Relaxed structures: NaLaPb2O6

In NaLaPb2O6, every Pb atom was replaced by Zr or Hf. Each began in the structure of NaLaPb2O6, and the atoms and the lattice relaxed within its symmetry.

NaLaHf2O6 (Amm2), held on the lattice of NaLaPb2O6, relaxed in PBEsol (VASP):
{"group": "Amm2", "cell": {"a": 8.545, "b": 5.884, "c": 5.998}, "sites": [["Hf", "4c", 0.2456, 0, 0.5038], ["La", "2b", 0.5, 0, 0.9412], ["Na", "2a", 0, 0, 0.9308], ["O", "2a", 0, 0, 0.5215], ["O", "2b", 0.5, 0, 0.5396], ["O", "8f", 0.2767, 0.2393, 0.7793]]}
